Relaxed structures: Cs2RbInF6

In Cs2RbInF6, every Rb atom was replaced by Na, Ag or Tl. Each began in the structure of Cs2RbInF6, and the atoms and the lattice relaxed within its symmetry.

Cs2TlInF6 (Fm-3m), relaxed in PBEsol (GPAW):
{"group": "Fm-3m", "cell": {"a": 9.405}, "sites": [["Cs", "8c", 0.25, 0.25, 0.25], ["F", "24e", 0, 0, 0.2216], ["In", "4a", 0, 0, 0], ["Tl", "4b", 0, 0, 0.5]]}
